Orthorhombic HfNb3C4 from first principles

This crystal was derived from HfTa3C4 (Cmmm; itself made from TaC by substitution) by replacing Ta by Nb.

Structure relaxed by r2SCAN in our DFT code. Relaxed separately: PBEsol (our DFT code).

Computing times, on virtual CPUs of a shared AMD EPYC server
Method | k-points | One run
r2SCAN (our DFT code) | 7×7×12 | 58 s on 1 CPU
PBEsol (our DFT code) | 7×7×12 | 40 s on 1 CPU
r2SCAN+D3(BJ) (our DFT code) | 7×7×12 | 46 s on 1 CPU
r2SCAN-L (VASP) | 7×7×12 | not given
HISS (our DFT code) | 6×6×10 | 56 s on 4 CPUs
HSE06 (our DFT code) | 6×6×10 | 53 s on 4 CPUs
One run is the wall time to compute the 8-atom cell from scratch, at fixed geometry with those k-points, plus any analysis of its bands, orbitals and charges, which differs between methods.

The formation energy's elemental references include diamond-cubic C. The resistivity is only the part that phonons cause in a perfect, ordered crystal, by the Boltzmann equation with harmonic phonons and no thermal expansion. In tests, half of 74 compounds measured 1.1 to 2 times r2SCAN's value, or 1.2 to 2.1 times PBEsol's, in part from their defects. A quarter measured more, carbides often several times as much, and a few about a third less than was computed. Spin-orbit coupling is left out, and can matter with Hf: in tests with Ta, W, Re, Ir and Pt, leaving it out put the resistivity 4 to 36% low. The mean over directions is the inverse of the mean conductivity, and is near a polycrystal's value.

Formation energy (eV/atom): r2SCAN gives −0.815, PBEsol gives −0.737
Volume per atom (Å³): r2SCAN gives 11.52, PBEsol gives 11.28
Resistivity from phonons at 300 K (mean over directions), in μΩ cm: PBEsol gives 21.7
Bulk modulus (GPa): PBEsol gives 303

It has no band gap in r2SCAN, and the states at the Fermi level are mainly Nb d and C p. It has none in HISS or HSE06 either.

At 0 K, PBEsol finds no imaginary vibration in a supercell of 128 atoms.

The crystal is orthorhombic (Cmmm). Its primitive cell in JSON:
{"lattice_angstrom": [[3.1971, -4.5168, 0.0], [3.1971, 4.5168, 0.0], [0.0, 0.0, 3.1917]], "species": ["C", "C", "C", "C", "Hf", "Nb", "Nb", "Nb"], "fractional": [[0.748, 0.252, 0.0], [0.2541, 0.2541, 0.5], [0.7459, 0.7459, 0.5], [0.252, 0.748, 0.0], [0.0, 0.0, 0.0], [0.5, 0.0, 0.5], [0.0, 0.5, 0.5], [0.5, 0.5, 0.0]]}